Magnetic moments of CaHoCo2Si4 (Immm)

The starting structure is that of CaPtGe2 (Immm), with the Ca on one of its sites replaced by Ho, Pt replaced by Co, and Ge replaced by Si.

Method
VASP relaxed the atoms and the lattice in PBE, with PBE PAW potentials (Si, Ca_pv, Co, Ho_3), a 520 eV cutoff, Gaussian smearing of 0.1 eV and 7×7×7 k-points along the computed cell's own vectors. The spins are collinear and spin–orbit coupling is left out, so no moment has an orbital part. An atom's moment is the part within a sphere round it, so the atoms' moments needn't add up to the cell's.

Computing times, on virtual CPUs of a shared Intel Xeon server
Method | k-points | Work | Runs | Total CPU time
PBE (VASP) | 7×7×7 | 1 cell of 16 atoms, relaxed | 4 | 4.5 h
A total includes any relaxation, mostly from another method's geometry, and further runs for band edges, spin states, other properties or references, whose cells and meshes can differ.

The 4f electrons of Ho are frozen in the core, as in Ho³⁺, so no computed moment includes theirs. By Hund's rules the free ion has 10 μB, from spin and orbit together, and a crystal's field can lower that. The PBE formation energy is against the pure elements, each relaxed by the same method, and has no fitted corrections. In a test on known compounds, such values lay typically 0.05 eV per atom from measured enthalpies, and over 0.18 in one case of ten. It doesn't show whether the crystal is stable against other compounds.

Structure
The crystal is orthorhombic (Immm). Its 16-atom cell in extended XYZ format, in Å:
16
Lattice="-4.0667 0 0 0 8.4241 0 2.0334 -4.212 -7.5473" pbc="T T T"
Si -2.033 0 -1.283
Si 0 4.212 -6.265
Si -2.033 4.212 -1.167
Si 0 0 -6.38
Si -2.033 2.899 -4.606
Si 0 1.313 -2.942
Si -2.033 5.525 -4.606
Si 0 -1.313 -2.942
Ca 0 4.212 -3.12
Ca -2.033 0 -4.428
Co -2.033 2.1 -2.189
Co 0 2.112 -5.358
Co -2.033 6.324 -2.189
Co 0 -2.112 -5.358
Ho 0 2.153 0
Ho 0 6.271 0

Spin moments in μB, without the 4f electrons of Ho, in the same order of atoms:
PBE: 0.00 0.00 0.00 0.00 0.00 0.00 0.00 0.00 0.00 0.00 0.00 0.00 0.00 0.00 0.00 0.00

Results
Net spin moment of the 16-atom cell, without the 4f electrons of Ho: PBE gives 0.00 μB
Formation energy: PBE gives −0.561 eV/atom
Volume: PBE gives 16.16 Å³ per atom

In PBE the state given has no atom with a moment of 0.1 μB or more, and no gap or one of under 0.1 eV. Its spins started with sizes of 2.5 μB on Co. The crystal was first relaxed from a start with parallel spins, and two other patterns of signs were then tried at that geometry. Both ended with much the same moments as the first. An order that wasn't tried may lie lower. The relaxation kept the symmetry of the atoms and their starting spins. Any distortions of under 0.02 Å were then averaged out.